Relaxed structures: Cs2PtCl6

A uniaxial stress strained Cs2PtCl6 along [110]. Positive strain is tensile. The atoms and the rest of the lattice relaxed, so that the only stress is the imposed one.

Cs2PtCl6 (Fm-3m), relaxed in vdW-DF3-opt1 (Quantum ESPRESSO):
{"group": "Fm-3m", "cell": {"a": 10.034}, "sites": [["Cl", "24e", 0, 0, 0.2334], ["Cs", "8c", 0.25, 0.25, 0.25], ["Pt", "4a", 0, 0, 0]]}

Cs2PtCl6 (Fm-3m), relaxed in WC (SIESTA):
{"group": "Fm-3m", "cell": {"a": 10.13}, "sites": [["Cl", "24e", 0, 0, 0.231], ["Cs", "8c", 0.25, 0.25, 0.25], ["Pt", "4a", 0, 0, 0]]}

Cs2PtCl6 (Fm-3m), -0.8% uniaxial strain along [110], relaxed in PBEsol (VASP):
{"group": "Immm", "cell": {"a": 7.152, "b": 7.217, "c": 10.226}, "sites": [["Cl", "4i", 0, 0, 0.2271], ["Cl", "8n", 0.2295, 0.2277, 0], ["Cs", "4j", 0, 0.5, 0.2492], ["Pt", "2a", 0, 0, 0]]}

Cs2PtCl6 (Fm-3m), -0.8% uniaxial strain along [110], relaxed in vdW-DF3-opt1 (Quantum ESPRESSO):
{"group": "Immm", "cell": {"a": 7.038, "b": 7.097, "c": 10.066}, "sites": [["Cl", "4i", 0, 0, 0.2326], ["Cl", "8n", 0.235, 0.2334, 0], ["Cs", "4j", 0, 0.5, 0.2494], ["Pt", "2a", 0, 0, 0]]}

Cs2PtCl6 (Fm-3m), -0.8% uniaxial strain along [110], relaxed in WC (SIESTA):
{"group": "Immm", "cell": {"a": 7.104, "b": 7.168, "c": 10.158}, "sites": [["Cl", "4i", 0, 0, 0.2303], ["Cl", "8n", 0.2327, 0.231, 0], ["Cs", "4j", 0, 0.5, 0.2495], ["Pt", "2a", 0, 0, 0]]}

Cs2PtCl6 (Fm-3m), +0.8% uniaxial strain along [110], relaxed in PBEsol (VASP):
{"group": "Immm", "cell": {"a": 7.202, "b": 7.267, "c": 10.165}, "sites": [["Cl", "4i", 0, 0, 0.2285], ["Cl", "8n", 0.2279, 0.2261, 0], ["Cs", "4j", 0, 0.5, 0.2492], ["Pt", "2a", 0, 0, 0]]}

Cs2PtCl6 (Fm-3m), +0.8% uniaxial strain along [110], relaxed in vdW-DF3-opt1 (Quantum ESPRESSO):
{"group": "Immm", "cell": {"a": 7.09, "b": 7.151, "c": 9.995}, "sites": [["Cl", "4i", 0, 0, 0.2342], ["Cl", "8n", 0.2334, 0.2316, 0], ["Cs", "4j", 0, 0.5, 0.2494], ["Pt", "2a", 0, 0, 0]]}

Cs2PtCl6 (Fm-3m), +0.8% uniaxial strain along [110], relaxed in WC (SIESTA):
{"group": "Immm", "cell": {"a": 7.157, "b": 7.219, "c": 10.099}, "sites": [["Cl", "4i", 0, 0, 0.2317], ["Cl", "8n", 0.231, 0.2294, 0], ["Cs", "4j", 0, 0.5, 0.2494], ["Pt", "2a", 0, 0, 0]]}

Cs2PtCl6 (Fm-3m), +1.6% uniaxial strain along [110], relaxed in PBEsol (VASP):
{"group": "Immm", "cell": {"a": 7.195, "b": 7.325, "c": 10.134}, "sites": [["Cl", "4i", 0, 0, 0.2292], ["Cl", "8n", 0.228, 0.2245, 0], ["Cs", "4j", 0, 0.5, 0.2485], ["Pt", "2a", 0, 0, 0]]}

Cs2PtCl6 (Fm-3m), +1.6% uniaxial strain along [110], relaxed in vdW-DF3-opt1 (Quantum ESPRESSO):
{"group": "Immm", "cell": {"a": 7.086, "b": 7.208, "c": 9.957}, "sites": [["Cl", "4i", 0, 0, 0.2351], ["Cl", "8n", 0.2334, 0.23, 0], ["Cs", "4j", 0, 0.5, 0.2485], ["Pt", "2a", 0, 0, 0]]}

Cs2PtCl6 (Fm-3m), +1.6% uniaxial strain along [110], relaxed in WC (SIESTA):
{"group": "Immm", "cell": {"a": 7.151, "b": 7.276, "c": 10.071}, "sites": [["Cl", "4i", 0, 0, 0.2323], ["Cl", "8n", 0.2311, 0.2277, 0], ["Cs", "4j", 0, 0.5, 0.2489], ["Pt", "2a", 0, 0, 0]]}

Cs2PtCl6 (Fm-3m), +1.6% uniaxial strain along [110], other dimensions held, relaxed in PBEsol (VASP):
{"group": "Immm", "cell": {"a": 7.21, "b": 7.325, "c": 10.196}, "sites": [["Cl", "4i", 0, 0, 0.2278], ["Cl", "8n", 0.2276, 0.2245, 0], ["Cs", "4j", 0, 0.5, 0.2487], ["Pt", "2a", 0, 0, 0]]}

Cs2PtCl6 (Fm-3m), +1.6% uniaxial strain along [110], other dimensions held, relaxed in vdW-DF3-opt1 (Quantum ESPRESSO):
{"group": "Immm", "cell": {"a": 7.095, "b": 7.208, "c": 10.033}, "sites": [["Cl", "4i", 0, 0, 0.2334], ["Cl", "8n", 0.2331, 0.23, 0], ["Cs", "4j", 0, 0.5, 0.2485], ["Pt", "2a", 0, 0, 0]]}

Cs2PtCl6 (Fm-3m), +1.6% uniaxial strain along [110], other dimensions held, relaxed in WC (SIESTA):
{"group": "Immm", "cell": {"a": 7.161, "b": 7.276, "c": 10.128}, "sites": [["Cl", "4i", 0, 0, 0.2311], ["Cl", "8n", 0.2308, 0.2277, 0], ["Cs", "4j", 0, 0.5, 0.2489], ["Pt", "2a", 0, 0, 0]]}
